Computed properties of Zr4SnPN2 (P-6m2)

Zr4SnPN2 was built from Ti4SnPN2 (P-6m2) by replacing Ti by Zr.

How was it computed?
r2SCAN: meta-GGA DFT, gave the structure
HSE06: hybrid DFT, relaxed for itself
PBEsol: plane-wave DFT, relaxed for itself

Computing times, on virtual CPUs of a shared AMD EPYC server
Method | k-points | One run
r2SCAN | 13×13×3 | 54 s on 1 CPU
PBEsol | 13×13×3 | 21 s on 1 CPU
r2SCAN+SOC | 13×13×3 | 1.7 min on 1 CPU
HSE06 | 11×11×3 | 46 s on 6 CPUs
HISS | 11×11×3 | 41 s on 6 CPUs
One run is the wall time to compute the 8-atom cell from scratch, at fixed geometry with those k-points, plus any analysis of its bands, orbitals and charges, which differs between methods.

The formation energy's elemental references include orthorhombic P. The resistivity is only the part that phonons cause in a perfect, ordered crystal, by the Boltzmann equation with harmonic phonons and no thermal expansion. In tests, half of 74 compounds measured 1.1 to 2 times r2SCAN's value, or 1.2 to 2.1 times PBEsol's, in part from their defects. A quarter measured more, carbides often several times as much, and a few about a third less than was computed. The mean over directions is the inverse of the mean conductivity, and is near a polycrystal's value. HSE06 tends to make a metal's bands too wide and its moments too large, so a GGA is often nearer to measurement.

Where are the atoms?
The crystal is hexagonal (P-6m2). Its primitive cell in extended XYZ format, in Å:
8
Lattice="3.3751 0 0 -1.6875 2.9229 0 0 0 13.2195" pbc="T T T"
N 1.688 0.974 3.577
N 1.688 0.974 9.642
P 0 1.949 6.61
Zr 0 0 4.823
Zr 0 0 8.396
Zr 0 1.949 2.371
Zr 0 1.949 10.849
Sn 0 0 0

What does the calculation predict?
Formation energy (eV/atom): r2SCAN gives −1.439, HSE06 gives −1.411, PBEsol gives −1.458
Volume per atom (Å³): r2SCAN gives 16.30, HSE06 gives 16.08, PBEsol gives 15.87
Resistivity from phonons at 300 K (mean over directions), in μΩ cm: r2SCAN gives 24.5, PBEsol gives 19.7
Bulk modulus (GPa): HSE06 gives 168, PBEsol gives 170

It has no band gap in r2SCAN, and the states at the Fermi level are mainly Zr d. It has none in HSE06 or HISS either.

What is known of its stability?
At 0 K, r2SCAN finds no imaginary vibration in a supercell of 400 atoms.